Relaxed structures from a DFT study of Sb on Ca's site in CaF2 (Fm-3m)

They can include metastable forms and reference structures, such as a clean host or a free molecule. Learned potentials proposed many of the starting structures, and made any amorphous part.

A periodic cell (Ca38F78Sb, charge -5), relaxed in r2SCAN:
117
Lattice="-8.1575 5.4383 8.1575 -8.1575 -8.1575 5.4383 8.1575 5.4383 8.1575" pbc="T T T"
F -1.622 -1.62 1.624
Ca -2.729 -0.014 2.708
F -4.046 -4.055 4.089
F -1.346 -1.351 4.135
F -4.117 -1.343 4.106
F -4.08 1.355 4.085
F -1.37 1.352 4.201
F 1.369 1.35 4.198
Ca -5.542 -5.55 5.324
Ca -2.748 -2.706 5.403
Ca 0 0.02 5.451
Ca -5.471 0.087 5.469
Ca -2.784 2.734 5.466
Ca 2.789 2.735 5.47
F -5.887 3.175 5.831
F -1.399 -1.331 6.707
F -4.109 -4.1 6.756
F -6.837 -4.024 6.825
F -6.787 -1.371 6.818
F -4.096 -1.366 6.79
F -4.04 1.322 6.829
F -1.359 1.371 6.836
F 1.372 1.374 6.84
F -1.319 4.072 6.808
F 1.319 4.076 6.807
F -6.835 1.214 6.914
F -3.916 4.122 6.898
F 3.915 4.122 6.904
F -6.539 -6.567 7.094
Ca -5.451 -2.759 8.125
Ca -5.509 2.797 8.052
Ca -8.158 -5.471 8.155
Ca -8.158 -0.054 8.22
Ca -2.727 -0.004 8.217
Ca 0.004 2.719 8.16
Ca -2.667 5.436 8.209
Ca 2.666 5.436 8.213
F -1.319 -1.404 9.245
F -9.516 -4.104 9.534
F -6.803 -4.11 9.548
F -4.126 -4.064 9.464
F -9.527 -1.438 9.539
F -6.794 -1.442 9.534
F -4.134 -1.398 9.456
F -9.526 1.24 9.523
F -4.109 1.387 9.493
F -1.34 1.409 9.477
F 1.334 1.41 9.492
F -1.313 4.08 9.547
F -6.803 1.231 9.552
F -3.96 4.078 9.559
F 1.316 4.08 9.551
F 3.969 4.085 9.559
F -6.534 3.817 9.768
Ca -2.61 -2.714 10.828
Ca -0.01 -0.115 10.829
Ca -8.156 2.712 10.829
Ca -8.158 -2.752 10.875
Ca -10.956 -0.026 10.874
Ca -5.354 -0.028 10.88
Ca -2.695 2.656 10.898
Ca 2.704 2.662 10.899
Ca -5.428 5.419 10.861
Ca -0.002 5.453 10.896
F -2.331 -0.403 11.213
F -9.479 -1.368 12.22
F -6.837 -1.364 12.22
F -9.523 1.348 12.186
F -6.779 1.348 12.195
F -4.085 6.793 12.242
F -1.347 6.786 12.184
F 1.334 6.792 12.197
F -12.089 -1.426 12.325
F -4.229 -1.428 12.327
F -4.091 1.386 12.254
F -1.277 1.504 12.302
F -6.812 4.087 12.287
F -4.042 4.092 12.257
F -1.367 4.137 12.258
F 1.361 4.148 12.252
F 1.34 1.528 12.35
Ca -2.608 -0.113 13.474
Ca -8.159 0.01 13.534
Ca -5.411 2.731 13.56
Ca 0 2.77 13.635
Ca -2.684 5.526 13.628
Ca -0.01 8.297 13.554
F -2.301 8.601 13.97
F -9.547 1.349 14.804
F -6.781 1.353 14.807
F -9.476 -1.335 14.949
F -4.065 1.343 14.918
F -6.762 4.107 14.861
F -4.068 4.078 14.944
F -12.14 -1.385 14.976
F -4.174 -1.378 14.978
F -6.844 -1.335 14.951
F -1.345 1.418 14.958
F -1.374 4.074 14.979
F -1.272 6.672 15.034
F -4.099 6.76 14.992
F -1.62 -1.124 15.253
Ca -8.162 2.72 16.148
Ca -2.634 8.24 16.208
Ca -10.895 0.011 16.323
Ca -5.428 0.012 16.326
Ca -2.716 2.683 16.278
Ca -5.432 5.44 16.376
F -9.488 1.402 17.376
F -6.83 1.409 17.378
F -6.851 4.043 17.399
F -4.037 1.375 17.632
F -4.035 4.042 17.615
F -4.058 6.83 17.654
Ca -5.565 2.726 18.991
F -5.859 5.022 19.39
Sb -8.181 2.761 20.797

A periodic cell (Ca38F78Sb, charge -4, atomic moments summing to 0.4 μB), relaxed in r2SCAN:
117
Lattice="-8.1575 5.4383 8.1575 -8.1575 -8.1575 5.4383 8.1575 5.4383 8.1575" pbc="T T T"
F -1.528 -1.551 1.506
Ca -2.649 0.084 2.65
F -4.012 -4.045 4.083
F -1.337 -1.378 4.106
F -4.061 -1.336 4.063
F -4.092 1.342 4.102
F -1.293 1.272 4.237
F 1.318 1.255 4.232
Ca -5.451 -5.407 5.43
Ca -2.702 -2.698 5.4
Ca -5.417 0.023 5.445
Ca -2.695 2.687 5.388
Ca 2.707 2.683 5.389
Ca 0.007 -0.054 5.492
F -6.613 3.912 6.614
F -4.038 -4.03 6.756
F -6.902 -3.856 6.784
F -4.066 -1.361 6.789
F -1.368 -1.398 6.773
F -6.761 -1.279 6.818
F -6.805 1.325 6.799
F -4.052 1.332 6.809
F -3.987 4.03 6.79
F -1.319 4.034 6.785
F 1.329 4.034 6.795
F 3.999 4.039 6.788
F -1.365 1.326 6.854
F 1.368 1.326 6.862
F -5.862 -5.832 7.712
Ca -8.145 -5.419 8.13
Ca -5.447 -2.79 8.141
Ca -5.437 2.736 8.14
Ca -8.153 -0.004 8.173
Ca -2.699 -0.041 8.219
Ca 0.002 2.69 8.16
Ca -2.656 5.369 8.153
Ca 2.664 5.37 8.157
F -1.318 -1.475 9.359
F -9.491 -4.059 9.54
F -4.058 -4.072 9.531
F -9.521 -1.395 9.525
F -6.798 -1.401 9.519
F -4.122 -1.4 9.482
F -9.522 1.271 9.508
F -6.782 1.266 9.511
F -4.079 1.344 9.512
F -1.345 1.374 9.491
F 1.343 1.393 9.508
F -4.004 4.049 9.504
F 4.014 4.041 9.502
F -1.315 4.06 9.533
F 1.324 4.064 9.538
F -6.812 -4.065 9.573
F -6.618 3.878 9.663
Ca -8.152 2.724 10.832
Ca -5.504 5.534 10.789
Ca -8.156 -2.729 10.874
Ca -2.677 -2.644 10.917
Ca -10.927 -0.038 10.882
Ca -5.385 -0.039 10.888
Ca 0.012 0.02 10.923
Ca -2.715 2.694 10.886
Ca 2.728 2.687 10.894
Ca 0.002 5.481 10.882
F -2.233 -0.459 11.362
F -9.473 -1.381 12.226
F -6.837 -1.384 12.225
F -9.502 1.334 12.206
F -6.789 1.329 12.206
F -4.102 1.389 12.247
F -1.261 1.6 12.23
F -4.096 4.103 12.215
F -1.388 4.2 12.225
F 1.385 4.201 12.216
F -1.363 6.829 12.228
F 1.371 6.834 12.229
F -12.068 -1.472 12.278
F -4.236 -1.456 12.297
F 1.366 1.598 12.334
F -6.817 4.05 12.269
F -4.048 6.776 12.259
Sb 0.042 -1.774 13.618
Ca -8.157 -0.014 13.561
Ca -2.677 0.02 13.588
Ca -5.441 2.735 13.559
Ca 0.003 2.87 13.587
Ca -2.738 5.462 13.608
Ca 0.002 8.205 13.598
F -1.351 1.584 14.844
F -1.532 9.365 14.776
F -12.077 -1.454 14.877
F -4.235 -1.47 14.907
F -9.476 -1.365 14.949
F -6.837 -1.362 14.944
F -9.529 1.319 14.885
F -6.796 1.324 14.884
F -4.128 1.388 14.92
F -6.774 4.037 14.939
F -4.082 4.074 14.946
F -1.38 4.163 14.982
F -4.102 6.772 14.969
F -1.347 6.772 14.96
F -2.24 -0.436 15.835
Ca -10.942 -0.016 16.284
Ca -5.378 -0.014 16.29
Ca -8.16 2.64 16.253
Ca -2.712 2.653 16.292
Ca -2.709 8.178 16.3
Ca -5.46 5.397 16.388
F -6.883 3.986 17.536
F -9.524 1.326 17.58
F -6.785 1.343 17.578
F -4.044 4.031 17.626
F -4.087 1.364 17.691
F -4.071 6.782 17.664
Ca -5.487 2.806 19.084
F -5.87 5.025 19.478

A periodic cell (Ca38F78Sb, charge -4, atomic moments summing to 0.4 μB), relaxed in r2SCAN:
117
Lattice="-8.1575 5.4383 8.1575 -8.1575 -8.1575 5.4383 8.1575 5.4383 8.1575" pbc="T T T"
F -1.524 -1.534 1.52
Ca -2.705 -0.008 2.693
F -4.037 -4.054 4.087
F -1.335 -1.351 4.104
F -4.087 -1.34 4.096
F -4.061 1.359 4.087
F -1.354 1.355 4.164
F 1.378 1.354 4.157
Ca -5.494 -5.502 5.346
Ca -2.728 -2.704 5.405
Ca 0.016 0.018 5.44
Ca -5.444 0.067 5.472
Ca -2.754 2.734 5.469
Ca 2.791 2.725 5.466
F -5.928 3.226 5.909
F -1.376 -1.333 6.713
F -4.085 -4.096 6.766
F -6.809 -4.048 6.82
F -6.774 -1.381 6.827
F -4.071 -1.368 6.794
F -4.021 1.321 6.828
F -1.342 1.365 6.826
F 1.38 1.371 6.828
F -1.305 4.072 6.814
F 1.33 4.073 6.81
F -6.824 1.203 6.907
F -3.902 4.125 6.9
F 3.92 4.131 6.896
F -6.612 -6.648 6.987
Ca -8.147 -5.471 8.141
Ca -5.439 -2.753 8.129
Ca -5.46 2.752 8.079
Ca -8.141 -0.052 8.229
Ca -2.701 -0.014 8.22
Ca 0.014 2.718 8.159
Ca -2.651 5.438 8.219
Ca 2.674 5.44 8.22
F -1.293 -1.418 9.293
F -9.503 -4.103 9.532
F -6.791 -4.107 9.544
F -4.115 -4.064 9.473
F -9.516 -1.422 9.546
F -6.778 -1.426 9.545
F -4.119 -1.396 9.468
F -9.518 1.274 9.526
F -4.078 1.379 9.504
F -1.328 1.408 9.484
F 1.351 1.405 9.498
F 4.011 4.077 9.55
F -6.784 1.269 9.55
F -3.982 4.071 9.557
F -1.307 4.078 9.553
F 1.335 4.077 9.555
F -6.611 3.908 9.658
Ca -2.689 -2.718 10.836
Ca 0.001 -0.027 10.84
Ca -8.143 2.725 10.821
Ca -8.149 -2.748 10.881
Ca -10.926 -0.023 10.882
Ca -5.357 -0.02 10.884
Ca -2.686 2.672 10.903
Ca 2.721 2.677 10.904
Ca -5.425 5.426 10.852
Ca 0.01 5.454 10.9
F -2.287 -0.432 11.258
F -9.468 -1.365 12.233
F -6.826 -1.363 12.232
F -9.508 1.355 12.194
F -6.772 1.357 12.202
F -4.071 6.793 12.244
F -1.334 6.786 12.199
F 1.354 6.791 12.215
F -12.074 -1.422 12.33
F -4.223 -1.424 12.329
F -4.081 1.388 12.255
F -1.268 1.514 12.305
F 1.338 1.532 12.334
F -6.797 4.085 12.255
F -4.036 4.095 12.254
F -1.352 4.14 12.266
F 1.377 4.148 12.256
Ca -2.628 -0.082 13.49
Ca -8.146 0.01 13.547
Ca -5.401 2.735 13.565
Ca 0.013 2.772 13.644
Ca -2.684 5.515 13.626
Ca -0.001 8.21 13.563
F -2.263 8.625 14.018
F -9.533 1.352 14.83
F -6.764 1.355 14.832
F -4.055 1.341 14.923
F -6.755 4.106 14.866
F -12.153 -1.366 14.979
F -4.141 -1.366 14.981
F -9.47 -1.333 14.963
F -6.823 -1.334 14.966
F -1.339 1.397 14.961
F -4.057 4.077 14.953
F -1.364 4.067 14.99
F -1.265 6.663 15.041
F -4.094 6.759 14.995
F -1.526 -1.202 15.155
Ca -8.145 2.72 16.163
Ca -2.66 8.215 16.225
Ca -10.868 0.014 16.342
Ca -5.424 0.019 16.341
Ca -2.708 2.68 16.293
Ca -5.431 5.428 16.374
F -9.462 1.415 17.431
F -6.831 1.417 17.433
F -6.847 4.031 17.445
F -4.029 1.37 17.646
F -4.026 4.051 17.631
F -4.056 6.819 17.663
Ca -5.463 2.722 18.996
F -5.9 4.969 19.459
Sb -8.2 2.778 20.817

A periodic cell (Ca19F40Sb, charge -4, atomic moments summing to 0.5 μB), relaxed in r2SCAN:
60
Lattice="-2.7192 5.4383 8.1575 8.1575 5.4383 2.7192 -8.1575 5.4383 -2.7192" pbc="T T T"
F -6.386 7.088 -1.097
Ca -2.671 2.626 0.025
Ca -5.41 5.433 -0.032
Ca -2.688 8.288 0.045
Sb -0.774 10.921 0.575
F -4.064 4.098 1.244
F -1.283 4.156 1.2
F -4.072 6.781 1.236
F -1.287 6.76 1.156
F 1.3 4.105 1.332
F 3.934 6.758 1.348
F -4.289 9.6 1.28
F 3.954 4.112 1.355
F -6.738 6.769 1.445
F 1.286 6.798 1.353
F 1.695 9.291 1.551
F -2.396 8.56 2.372
Ca -0.084 2.594 2.635
Ca -2.63 5.449 2.568
Ca -0.106 8.288 2.635
Ca 2.577 5.442 2.669
Ca -5.335 8.147 2.678
Ca -2.759 10.855 2.776
F -3.997 6.714 3.889
F -9.386 9.387 3.922
F -1.316 4.125 3.996
F -1.311 6.74 4
F 3.861 6.743 3.974
F 1.288 4.029 4.066
F 1.279 6.837 4.072
F -6.723 9.531 4.052
F -4.099 9.531 4.107
F 1.414 9.525 4.139
F -4.099 12.21 4.072
F -1.251 9.581 4.269
F -1.244 12.17 4.275
F 5.816 7.684 5.032
Ca -2.664 8.133 5.343
Ca -2.66 13.609 5.325
Ca -0.002 5.429 5.428
Ca 2.811 8.155 5.387
Ca -5.34 10.875 5.474
Ca 0.122 10.874 5.503
F -4.53 7.307 6.219
F -1.208 6.922 6.634
F 4.162 9.567 6.606
F -3.855 12.14 6.689
F 1.437 6.774 6.774
F -6.632 9.522 6.757
F -1.22 9.535 6.839
F 1.468 9.494 6.811
F -3.893 9.593 6.751
F -6.592 12.242 6.754
F 1.47 12.252 6.814
F -1.2 12.209 6.855
Ca 0.061 8.136 8.133
Ca -2.622 10.882 8.088
Ca 0.059 13.618 8.134
Ca 2.761 10.873 8.19
F 3.696 9.047 8.995

A periodic cell (Ca38F78Sb, charge -4, atomic moments summing to 0.4 μB), relaxed in r2SCAN:
117
Lattice="-8.1575 5.4383 8.1575 -8.1575 -8.1575 5.4383 8.1575 5.4383 8.1575" pbc="T T T"
F -2.464 -2.383 2.403
Ca -2.804 0.001 2.779
F -4.073 -4.105 4.084
F -4.161 -1.334 4.164
F -1.285 -1.287 4.222
F -4.163 1.333 4.168
F 1.375 1.339 4.159
F -1.296 1.294 4.259
Ca -2.696 -2.702 5.341
Ca -5.457 -5.453 5.431
Ca -2.711 2.694 5.385
Ca 2.729 2.72 5.428
Ca -5.457 0.015 5.485
Ca 0.045 0.002 5.498
F -6.656 3.935 6.642
F -4.048 -4.07 6.776
F -6.775 -4.017 6.766
F -6.761 -1.364 6.806
F -4.06 -1.373 6.814
F -1.353 -1.369 6.8
F -6.775 1.315 6.81
F -4.049 1.34 6.828
F 1.244 4.049 6.769
F -4.024 4.073 6.789
F -1.376 4.059 6.795
F 3.843 4.12 6.82
F -1.356 1.348 6.863
F 1.382 1.364 6.854
F -6.574 -6.606 6.989
Ca -8.3 -5.574 8.078
Ca -5.426 -2.766 8.148
Ca -8.126 -0.066 8.155
Ca -2.699 -0.039 8.204
Ca -5.45 2.732 8.153
Ca -0.025 2.702 8.177
Sb 7.219 5.428 8.514
F -1.271 -1.405 9.398
F -9.457 1.241 9.397
F 3.842 4.136 9.444
F -9.478 -4.072 9.543
F -6.804 -4.121 9.487
F -4.082 -4.071 9.497
F -9.519 -1.412 9.501
F -6.775 -1.429 9.516
F -4.092 -1.379 9.508
F -6.79 1.268 9.486
F -4.069 1.36 9.522
F -1.364 1.374 9.508
F 1.346 1.355 9.527
F -3.993 4.092 9.503
F -1.36 4.093 9.517
F 1.254 4.066 9.533
F -6.562 3.875 9.705
Ca -8.176 -2.746 10.844
Ca -10.859 0.054 10.828
Ca -8.303 2.838 10.774
Ca -5.434 0.01 10.872
Ca -0.035 -0.002 10.916
Ca -2.707 2.71 10.889
Ca 2.781 2.727 10.865
Ca -5.449 5.442 10.864
Ca -0.018 5.472 10.88
Ca -2.732 -2.712 10.97
F -2.077 -0.629 11.575
F -12.182 -1.359 12.217
F -9.531 -1.371 12.2
F -6.91 -1.346 12.197
F -9.478 1.317 12.22
F -6.804 1.383 12.191
F -4.084 1.379 12.241
F 1.409 1.438 12.226
F -1.247 1.585 12.207
F -4.059 4.092 12.235
F 1.363 4.137 12.218
F -1.363 4.178 12.238
F -4.067 6.807 12.23
F -1.358 6.825 12.19
F 1.337 6.819 12.245
F -4.312 -1.39 12.27
F -6.798 4.099 12.289
Ca -5.45 2.733 13.539
Ca -10.868 -2.715 13.574
Ca -5.593 -2.721 13.573
Ca -8.169 0.021 13.556
Ca 0.051 2.764 13.575
Ca -2.701 5.48 13.615
Ca -0.042 8.185 13.62
Ca -2.775 -0.06 13.665
F -2.08 8.802 14.278
F -1.267 1.415 14.828
F -12.152 -1.358 14.937
F -4.316 -1.434 14.905
F -9.52 -1.342 14.925
F -6.795 1.35 14.893
F -9.52 1.368 14.872
F -4.152 1.421 14.911
F -4.059 4.077 14.94
F -1.24 6.599 14.934
F -6.897 -1.33 14.958
F -1.36 4.013 14.954
F -6.755 4.068 14.954
F -4.089 6.779 14.966
F -2.476 -0.329 16.024
Ca -10.859 0.032 16.32
Ca -5.383 -0.007 16.309
Ca -2.692 2.602 16.277
Ca -8.124 2.707 16.264
Ca -5.425 5.405 16.321
Ca -2.773 8.206 16.373
F -9.443 1.401 17.513
F -6.767 1.365 17.593
F -4.044 4.046 17.645
F -6.777 4.072 17.623
F -4.147 6.729 17.645
F -4.087 1.367 17.698
Ca -5.463 2.726 19.053
F -6.665 4.232 20.248

A periodic cell (Ca19F40Sb, charge +3), relaxed in HSE06:
60
Lattice="-2.7192 5.4383 8.1575 8.1575 5.4383 2.7192 -8.1575 5.4383 -2.7192" pbc="T T T"
Sb -8.16 5.449 -2.703
F -6.785 6.173 -1.49
F -4.261 4.074 -1.269
F -4.173 6.844 -1.27
Ca 0 5.44 0.033
Ca -2.769 2.805 0.068
Ca -2.746 8.087 0.05
Ca -5.326 5.461 0.189
F -0.846 1.553 1.022
F 0.773 9.322 1.038
F -1.461 10.144 1.126
F -6.799 6.836 1.281
F 1.43 3.95 1.379
F 1.432 6.729 1.391
F -4.025 9.466 1.398
F -4.042 4.085 1.494
F -1.352 4.153 1.478
F -4.034 6.778 1.488
F -1.345 6.929 1.465
Ca 2.843 5.414 2.718
Ca 0.011 2.838 2.82
Ca 0.058 8.018 2.849
Ca -5.439 8.153 2.753
Ca -2.88 10.853 2.832
Ca -2.691 5.458 2.873
F -1.393 9.48 3.942
F -1.42 12.23 3.93
F 1.377 9.504 3.978
F 1.434 4.104 4.084
F 1.487 6.773 4.106
F 4.229 6.805 4.105
F -6.856 9.467 4.114
F -4.155 9.539 4.148
F -4.198 12.212 4.123
F -4.075 6.836 4.215
F -1.324 4.045 4.269
F -1.295 6.791 4.291
F -9.461 10.093 4.327
Ca -0.023 10.893 5.345
Ca 0.158 5.418 5.401
Ca -2.728 8.268 5.409
Ca -2.771 13.466 5.377
Ca 2.725 8.163 5.47
Ca -5.56 10.857 5.511
F 1.332 9.523 6.724
F -1.362 9.588 6.744
F 1.319 12.211 6.737
F 1.223 6.804 6.839
F -4.144 9.4 6.845
F -4.144 12.18 6.836
F -1.373 12.361 6.758
F 4.068 9.504 6.946
F -4.068 6.263 6.968
F -3.58 14.824 7.116
F -1.815 6.966 7.182
Ca 2.623 10.893 8.039
Ca 0.06 8.243 8.15
Ca 0.027 13.518 8.173
F 1.537 9.517 9.493
F 1.458 12.277 9.496

A periodic cell (Ca19F40Sb, charge +2, net moment 1 μB), relaxed in HSE06:
60
Lattice="-2.7192 5.4383 8.1575 8.1575 5.4383 2.7192 -8.1575 5.4383 -2.7192" pbc="T T T"
F -6.909 6.693 -1.468
F -4.157 4.072 -1.334
F -4.157 6.806 -1.333
Sb 0.001 0.001 0.001
Ca -2.762 2.78 0.015
Ca 0.001 5.439 0.001
Ca -2.762 8.098 0.015
Ca -5.407 5.439 0.066
F -1.252 9.624 1.245
F -6.798 6.814 1.299
F 1.244 9.62 1.252
F -4.07 4.093 1.403
F -1.354 4.055 1.396
F 1.396 4.052 1.356
F -4.07 6.784 1.404
F -1.354 6.826 1.396
F 1.397 6.824 1.356
F -4.017 9.502 1.359
Ca 2.78 5.439 2.711
Ca -5.437 8.158 2.72
Ca -2.784 10.877 2.75
Ca 0.015 2.78 2.764
Ca -2.71 5.439 2.779
Ca 0.016 8.098 2.764
F 6.909 6.697 3.965
F -1.384 9.51 4
F 1.36 9.503 4.018
F -1.384 12.244 4
F 1.403 4.094 4.071
F -4.077 6.814 4.141
F 1.404 6.785 4.071
F 4.142 6.814 4.079
F -6.858 9.502 4.08
F -4.121 9.532 4.088
F -4.121 12.223 4.087
F -1.333 4.072 4.159
F -1.333 6.806 4.159
F -9.623 9.624 4.194
Ca 0.067 5.439 5.409
Ca -2.733 8.218 5.395
Ca 2.72 8.158 5.439
Ca -5.497 10.877 5.447
Ca -0.007 10.877 5.38
Ca -2.733 13.537 5.395
F 1.298 6.814 6.8
F -4.114 9.491 6.803
F -1.363 9.493 6.763
F 1.352 9.532 6.755
F 1.352 12.223 6.755
F -4.114 12.262 6.803
F -1.363 12.264 6.762
F -3.965 6.693 6.908
F -1.469 6.697 6.913
F 4.081 9.503 6.86
Ca 0.045 8.218 8.143
Ca 2.69 10.877 8.092
Ca 0.045 13.537 8.144
F 1.44 9.511 9.492
F 1.439 12.244 9.492
F 4.196 9.62 9.626

A periodic cell (Ca19F40Sb, charge +1), relaxed in HSE06:
60
Lattice="-2.7192 5.4383 8.1575 8.1575 5.4383 2.7192 -8.1575 5.4383 -2.7192" pbc="T T T"
F -6.843 6.775 -1.388
F -4.125 4.078 -1.348
F -4.126 6.8 -1.347
Ca -2.762 2.758 0.007
Ca -5.432 5.438 0.04
Ca -0.013 5.44 0
Ca -2.76 8.121 0.007
F -6.812 6.806 1.336
F -1.345 9.541 1.33
F 1.317 9.541 1.332
F -4.089 4.087 1.38
F -1.37 4.07 1.376
F 1.363 4.07 1.357
F -4.089 6.791 1.38
F -1.371 6.806 1.376
F 1.364 6.806 1.357
F -4.069 9.51 1.358
Ca -0.006 2.758 2.749
Ca -2.727 5.439 2.747
Ca 2.733 5.439 2.713
Sb 8.143 5.438 2.718
Ca -0.006 8.12 2.746
Ca -5.452 8.158 2.719
Ca -2.772 10.876 2.738
F 6.814 6.774 4.047
F -1.385 9.516 4.045
F -1.385 12.238 4.044
F -1.361 4.078 4.112
F 1.367 4.087 4.076
F -4.091 6.806 4.103
F -1.36 6.8 4.113
F 1.367 6.791 4.076
F 4.09 6.806 4.077
F -9.557 9.541 4.108
F -6.834 9.51 4.08
F -4.112 9.525 4.082
F 1.344 9.51 4.056
F -4.113 12.229 4.082
Ca 0.027 5.438 5.419
Ca -2.739 8.195 5.409
Ca 2.706 8.158 5.438
Ca -5.48 10.877 5.444
Ca -0.019 10.878 5.411
Ca -2.739 13.559 5.41
F -4.06 6.774 6.828
F -1.402 6.774 6.829
F 1.323 6.807 6.799
F -4.108 9.508 6.8
F -1.375 9.508 6.781
F 1.343 9.525 6.777
F 4.067 9.51 6.821
F -4.109 12.245 6.8
F -1.375 12.245 6.781
F 1.344 12.229 6.777
Ca 2.687 10.877 8.117
Ca 0.016 8.196 8.15
Ca 0.015 13.559 8.15
F 1.38 9.516 9.505
F 4.096 9.542 9.545
F 1.381 12.238 9.505

A periodic cell (Ca19F40Sb, net moment 1 μB), relaxed in HSE06:
60
Lattice="-2.7192 5.4383 8.1575 8.1575 5.4383 2.7192 -8.1575 5.4383 -2.7192" pbc="T T T"
Sb -8.151 5.439 -2.711
F -4.093 4.083 -1.358
F -6.522 7.084 -1.072
Ca -2.74 2.75 0.008
Ca 0.007 5.447 0.007
Ca -5.414 5.476 0.037
Ca -2.731 8.137 -0.019
F -4.074 4.093 1.338
F -1.368 4.08 1.376
F 3.999 4.104 1.383
F 1.319 4.186 1.368
F -4.072 6.804 1.38
F -1.351 6.819 1.363
F 4.107 6.803 1.374
F 1.377 6.85 1.369
F -4.058 9.522 1.37
F -1.354 9.529 1.41
F 1.356 9.527 1.361
F -6.811 6.792 1.469
Ca -2.702 5.447 2.721
Ca 2.722 5.452 2.724
Ca 0.007 8.146 2.746
Ca -5.429 8.157 2.732
Ca -2.743 10.884 2.741
Ca 0.029 2.757 2.755
F -1.339 4.093 4.109
F 1.385 4.09 4.094
F -4.066 6.808 4.099
F -1.346 6.805 4.08
F 1.364 6.805 4.086
F 4.076 6.812 4.09
F 6.766 6.803 4.083
F -9.467 9.528 4.09
F -6.78 9.519 4.083
F -4.069 9.524 4.086
F -1.357 9.525 4.09
F 1.363 9.519 4.074
F -4.087 12.238 4.078
F -1.364 12.238 4.064
Ca 0.041 5.447 5.431
Ca -2.71 8.184 5.424
Ca 2.724 8.172 5.439
Ca -5.426 10.876 5.448
Ca -2.732 13.572 5.416
Ca -0.002 10.883 5.451
F 4.108 9.535 6.705
F -4.062 6.808 6.806
F -1.349 6.802 6.764
F 1.357 6.809 6.802
F -4.081 9.481 6.804
F -1.354 9.514 6.809
F 1.367 9.526 6.794
F -4.024 12.147 6.803
F -6.702 12.22 6.791
F 1.37 12.239 6.834
F -1.336 12.254 6.796
Ca 2.709 10.857 8.134
Ca 0.025 8.191 8.192
Ca 0.037 13.578 8.166
F 3.819 9.251 9.247

A periodic cell (Ca19F40Sb, charge -1), relaxed in HSE06:
60
Lattice="-2.7192 5.4383 8.1575 8.1575 5.4383 2.7192 -8.1575 5.4383 -2.7192" pbc="T T T"
F -6.852 7 -1.339
Ca -5.431 5.474 -0.106
Ca -2.738 2.759 -0.025
Ca -2.679 8.261 -0.023
F 1.335 4.128 1.321
F -4.11 4.15 1.295
F -1.392 4.153 1.3
F -6.825 6.844 1.302
F -1.373 6.795 1.344
F 1.297 6.768 1.292
F -4.089 6.853 1.298
F -4.174 9.592 1.298
F -1.559 9.391 1.535
F 1.569 9.262 1.651
Ca -5.446 8.186 2.632
Ca -0.083 2.793 2.696
Ca -2.744 5.5 2.662
Ca 2.668 5.508 2.656
Ca -0.051 8.208 2.714
Ca -2.731 10.925 2.651
F -9.562 9.47 3.853
F 1.303 4.125 4.015
F -1.404 4.154 3.995
F -4.09 6.848 3.992
F 1.326 6.836 4.023
F 4.018 6.861 4.029
F -6.742 9.523 3.955
F -4.102 9.57 4.019
F -4.146 12.277 4.019
F 6.691 6.955 4.111
F -1.395 9.597 4.131
F -1.401 12.293 4.067
F -1.375 6.852 4.162
F 1.313 9.597 4.156
Ca 0.045 5.452 5.39
Ca -2.792 8.236 5.387
Ca 2.689 8.239 5.363
F -8.34 10.899 5.397
Ca -5.512 10.934 5.385
Ca -0.025 10.935 5.426
Ca -2.811 13.607 5.356
F 1.314 6.94 6.673
F -4.26 6.953 6.655
F -4.046 9.607 6.736
F 4.05 9.57 6.686
F -1.342 9.443 6.787
F -6.662 9.543 6.775
F 1.346 9.596 6.812
F -4.086 12.269 6.755
F -1.381 12.254 6.765
F 1.339 12.301 6.752
F -6.736 12.367 6.799
Sb -2.239 5.75 7.834
Ca -2.732 10.911 8.113
Ca 2.683 10.944 8.114
Ca -0.011 13.703 8.148
Ca 0.061 8.231 8.175
F 3.976 9.51 9.328
F 1.323 9.607 9.5
F 1.271 12.294 9.47

A periodic cell (Ca19F40Sb, charge -2, net moment 1 μB), relaxed in HSE06:
60
Lattice="-2.7192 5.4383 8.1575 8.1575 5.4383 2.7192 -8.1575 5.4383 -2.7192" pbc="T T T"
F -6.558 7.154 -1.01
Ca -5.446 5.481 -0.103
Ca -2.764 2.768 -0.016
Ca -2.701 8.249 -0.026
F -4.117 4.146 1.291
F -1.42 4.173 1.271
F 1.281 4.187 1.317
F -1.391 6.813 1.314
F 1.279 6.81 1.317
F 3.971 6.848 1.349
F -4.102 6.857 1.298
F -4.18 9.589 1.309
F 3.973 4.154 1.351
F -6.844 6.815 1.462
F -1.556 9.417 1.504
F 1.517 9.338 1.59
Ca -0.069 2.774 2.705
Ca -2.745 5.511 2.657
Ca 2.632 5.497 2.668
Ca -5.459 8.188 2.655
Ca -0.044 8.225 2.685
Ca -2.73 10.929 2.659
F -9.229 9.145 3.682
F -1.421 4.176 3.93
F 1.295 4.117 4.04
F 1.3 6.833 4.03
F 3.971 6.85 4.03
F -4.1 6.85 3.995
F -6.646 9.565 3.997
F -4.051 9.574 4.014
F -4.114 12.289 4.017
F -1.372 6.877 4.071
F -1.372 9.6 4.109
F 1.321 9.576 4.14
F -1.39 12.279 4.108
F 6.576 7.03 4.221
F -8.414 11.019 5.283
Ca 0.009 5.44 5.441
Ca -2.755 8.23 5.367
Ca 2.688 8.234 5.368
Ca -5.472 10.944 5.384
Ca -2.77 13.627 5.375
Ca -0.024 10.92 5.458
F -4.32 6.947 6.643
F 1.362 6.943 6.668
F -4.061 9.577 6.721
F 4.045 9.585 6.666
F -4.04 12.234 6.747
F -1.33 9.433 6.767
F -6.697 9.558 6.769
F 1.34 9.578 6.814
F -1.378 12.126 6.817
F -6.653 12.326 6.773
F 1.345 12.306 6.822
Sb -2.34 5.961 7.599
Ca -2.742 10.892 8.112
Ca 2.654 10.911 8.115
Ca 0.014 8.154 8.193
Ca -0.02 13.712 8.151
F 3.849 9.388 9.259
